Relaxed structures: In2GaAlAs4

In In2GaAlAs4, every As atom was replaced by P or Sb. Each began in the structure of In2GaAlAs4, and the atoms and the lattice relaxed within its symmetry.

In2GaAlP4 (R3m), relaxed in r2SCAN (VASP):
{"group": "R3m", "cell": {"a": 4.014, "c": 39.52}, "sites": [["Al", "3a", 0, 0, 0.4976], ["Ga", "3a", 0, 0, 0.7526], ["In", "3a", 0, 0, 0.0027], ["In", "3a", 0, 0, 0.2478], ["P", "3a", 0, 0, 0.0673], ["P", "3a", 0, 0, 0.312], ["P", "3a", 0, 0, 0.5572], ["P", "3a", 0, 0, 0.8127]]}

In2GaAlP4 (R3m), relaxed in PBEsol (VASP):
{"group": "R3m", "cell": {"a": 4.003, "c": 39.393}, "sites": [["Al", "3a", 0, 0, 0.4975], ["Ga", "3a", 0, 0, 0.7525], ["In", "3a", 0, 0, 0.0027], ["In", "3a", 0, 0, 0.2479], ["P", "3a", 0, 0, 0.0673], ["P", "3a", 0, 0, 0.3121], ["P", "3a", 0, 0, 0.5573], ["P", "3a", 0, 0, 0.8126]]}

In2GaAlSb4 (R3m), relaxed in r2SCAN (VASP):
{"group": "R3m", "cell": {"a": 4.495, "c": 44.144}, "sites": [["Al", "3a", 0, 0, 0.5021], ["Ga", "3a", 0, 0, 0.2481], ["In", "3a", 0, 0, 0.7516], ["In", "3a", 0, 0, 0.9977], ["Sb", "3a", 0, 0, 0.1876], ["Sb", "3a", 0, 0, 0.4416], ["Sb", "3a", 0, 0, 0.6877], ["Sb", "3a", 0, 0, 0.9335]]}

In2GaAlSb4 (R3m), relaxed in PBEsol (VASP):
{"group": "R3m", "cell": {"a": 4.476, "c": 43.934}, "sites": [["Al", "3a", 0, 0, 0.4978], ["Ga", "3a", 0, 0, 0.7517], ["In", "3a", 0, 0, 0.0024], ["In", "3a", 0, 0, 0.2485], ["Sb", "3a", 0, 0, 0.0665], ["Sb", "3a", 0, 0, 0.3123], ["Sb", "3a", 0, 0, 0.5584], ["Sb", "3a", 0, 0, 0.8123]]}

In2GaAlP4 (R3m), held on the lattice of In2GaAlAs4, relaxed in r2SCAN (VASP):
{"group": "R3m", "cell": {"a": 4.162, "c": 40.968}, "sites": [["Al", "3a", 0, 0, 0.4981], ["Ga", "3a", 0, 0, 0.7529], ["In", "3a", 0, 0, 0.0022], ["In", "3a", 0, 0, 0.2476], ["P", "3a", 0, 0, 0.067], ["P", "3a", 0, 0, 0.312], ["P", "3a", 0, 0, 0.5574], ["P", "3a", 0, 0, 0.8128]]}

In2GaAlP4 (R3m), held on the lattice of In2GaAlAs4, relaxed in PBEsol (VASP):
{"group": "R3m", "cell": {"a": 4.157, "c": 40.853}, "sites": [["Al", "3a", 0, 0, 0.498], ["Ga", "3a", 0, 0, 0.7527], ["In", "3a", 0, 0, 0.0022], ["In", "3a", 0, 0, 0.2477], ["P", "3a", 0, 0, 0.0669], ["P", "3a", 0, 0, 0.3121], ["P", "3a", 0, 0, 0.5576], ["P", "3a", 0, 0, 0.8127]]}
